Pb4SnSTe4 (Cm)

The starting structure is that of SnGe4SeTe4 (R3m), with Se replaced by S and Ge replaced by Pb.

Structure relaxed by PBEsol in our DFT code. Also run on that structure: the hybrid HSE06 (our DFT code). Relaxed separately: the machine-learned potential PET-OMAD-S.

Computing times, on virtual CPUs of a shared AMD EPYC server
Method | k-points | One run
PBEsol (our DFT code) | 6×6×2 | 71 s on 1 CPU
r2SCAN (VASP) | 6×6×2 | not given
HSE06 (our DFT code) | 4×4×1 | 1.9 min on 1 CPU
HSE03 (VASP) | 4×4×1 | not given
PET-OMAD-S | n/a | under 1 s on 1 CPU
One run is the wall time to compute the 10-atom cell from scratch, at fixed geometry with those k-points, plus any analysis of its bands, orbitals and charges, which differs between methods. Semilocal runs correct the energies, forces and stresses of HSE06 (our DFT code) and HSE03 (VASP) for a coarse k-mesh, and a single run's time leaves them out.

The relaxed crystal lies within 0.1 Å of the higher symmetry R3m. In a test of crystals so near a higher symmetry, about one in twenty had stopped over 1 meV per atom short of its minimum. Spin-orbit coupling is left out of the properties listed below, though the crystal holds Pb and Te. The formation energy's elemental references include the S8 molecule. The HSE06 k-mesh is coarse, which can put its gap about 0.05 eV off.

data_Pb4SnSTe4
_symmetry_space_group_name_H-M 'Cm'
_symmetry_Int_Tables_number 8
_cell_length_a 7.716
_cell_length_b 4.456
_cell_length_c 18.348
_cell_angle_alpha 90
_cell_angle_beta 98.06
_cell_angle_gamma 90
loop_
_atom_site_label
_atom_site_fract_x
_atom_site_fract_y
_atom_site_fract_z
S1 0.9005 0 0.7039
Sn1 0.5951 0 0.7815
Te1 0.504 0 0.5135
Te2 0.1005 0 0.3031
Te3 0.6973 0 0.0931
Te4 0.2936 0 0.8818
Pb1 0.2069 0 0.619
Pb2 0.8029 0 0.4083
Pb3 0.3994 0 0.198
Pb4 0.9963 0 0.9874

Band gap (eV): PBEsol gives 0.37, HSE06 gives 0.77
Formation energy (eV/atom): PBEsol gives −0.380, PET-OMAD-S gives −0.377
Volume per atom (Å³): PBEsol gives 31.23, PET-OMAD-S gives 31.29
Bulk modulus (GPa): PBEsol gives 47, PET-OMAD-S gives 43
Shear modulus (GPa): PBEsol gives 27, PET-OMAD-S gives 20
Debye temperature from elasticity (K): PBEsol gives 195, PET-OMAD-S gives 168

In PBEsol the valence edge is mainly Te p and Pb s. r2SCAN in our DFT code has no result, as its relaxation didn't settle in 14 steps.

The polar vibrations of monochalcogenides of Ge, Sn or Pb are sensitive to the pseudopotential, the basis and, with a narrow gap or none, the k-mesh. Under one functional, two programs can differ on them by tens of cm⁻¹, and even on whether the cell is stable, so a difference between methods needn't come from the functional. At 0 K, PBEsol finds no imaginary vibration at the zone centre.